Crystal record: Na2ScMnF7 (Ima2)

The starting structure is that of Na2MgAlF7 (Ima2), with Mg replaced by Mn, and Al replaced by Sc.

Method
VASP relaxed the atoms and the lattice in PBE+U, with PBE PAW potentials (F, Na_pv, Sc_sv, Mn_pv), a 520 eV cutoff, Gaussian smearing of 0.05 eV, U = 3.9 eV on Mn d and 4×4×4 k-points along the computed cell's own vectors. r2SCAN was run once at that geometry, with no U, from the same starting spins. The spins are collinear and spin–orbit coupling is left out, so no moment has an orbital part. An atom's moment is the part within a sphere round it, so the atoms' moments needn't add up to the cell's. In a test, such moments on V to Ni lay typically 0.2 to 0.4 μB from measured ordered moments. In a test, a search of spin orders like the one below ended with antiparallel spins for three in four known antiferromagnets, and with parallel ones for seven in eight ferromagnets.

Computing times, on virtual CPUs of a shared Intel Xeon server
Method | k-points | Work | Runs | Total CPU time
PBE+U (VASP) | 4×4×4 | 1 cell of 22 atoms, relaxed | 5 | 3.3 h
r2SCAN (VASP) | 4×4×4 | 1 cell of 22 atoms, fixed geometry | 1 | 1.8 h
A total includes any relaxation, mostly from another method's geometry, and further runs for band edges, spin states, other properties or references, whose cells and meshes can differ.

The PBE+U formation energy is against the pure elements, each relaxed by the same method but with no U on Mn. It includes the fitted corrections of Wang et al. (2021) that the Materials Project uses: −0.462 eV for each F and −1.668 eV for each Mn. In a test on known compounds, such values lay typically 0.05 eV per atom from measured enthalpies, and over 0.18 in one case of ten. It doesn't show whether the crystal is stable against other compounds.

Structure
The crystal is orthorhombic (Ima2). Its 22-atom cell in fractional coordinates:
a, b, c = 7.714, 7.714, 7.714 Å; α, β, γ = 89.78°, 119.42°, 120.84°
F 0.5569 0.9887 0.33
F 0.6587 0.2269 0.67
F 0.6587 0.4887 0.9318
F 0.5569 0.7269 0.0682
F 0.143 0.5971 0.3212
F 0.2759 0.8219 0.6788
F 0.2759 0.0971 0.9541
F 0.143 0.3219 0.0459
F 0.0527 0.6586 0.8941
F 0.7644 0.1586 0.1059
F 0.6416 0.4941 0.3228
F 0.1712 0.3187 0.6772
F 0.1712 0.9941 0.3525
F 0.6416 0.8187 0.6475
Na 0.8811 0.9239 0.4572
Na 0.4667 0.4239 0.5428
Na 0.9278 0.9278 0
Na 0.9278 0.4278 0.5
Sc 0.409 0.409 0
Sc 0.409 0.909 0.5
Mn 0.9078 0.4082 0.9996
Mn 0.4086 0.9082 0.0004

Spin moments in μB, in the same order of atoms:
PBE+U: −0.02 0.02 0.02 −0.02 0.02 −0.02 −0.02 0.02 0.00 0.00 0.00 0.00 0.00 0.00 0.00 0.00 0.00 0.00 0.00 0.00 4.66 −4.66
r2SCAN: −0.02 0.02 0.02 −0.02 0.02 −0.02 −0.02 0.02 0.00 0.00 0.00 0.00 0.00 0.00 0.00 0.00 0.00 0.00 0.00 0.00 4.61 −4.61

Results
Property | Method and value
Net spin moment of the 22-atom cell | PBE+U gives 0.00 μB, r2SCAN gives 0.00 μB
Formation energy | PBE+U gives −3.462 eV/atom
Volume | PBE+U gives 14.72 Å³ per atom

In PBE+U the state given has antiparallel spins that cancel, and a gap at the computed k-points. Its spins started with sizes of 5 μB on Mn. The crystal was first relaxed from a start with parallel spins, and one other pattern of signs was then tried at that geometry. That lay 7 meV per atom of Mn below the first state, so it was relaxed in its turn and is the one given. The first had parallel spins, with a net moment of 10.00 μB for this cell. So small a difference leaves the true order open. The relaxation kept the symmetry of the atoms and their starting spins. Any distortions of under 0.02 Å were then averaged out.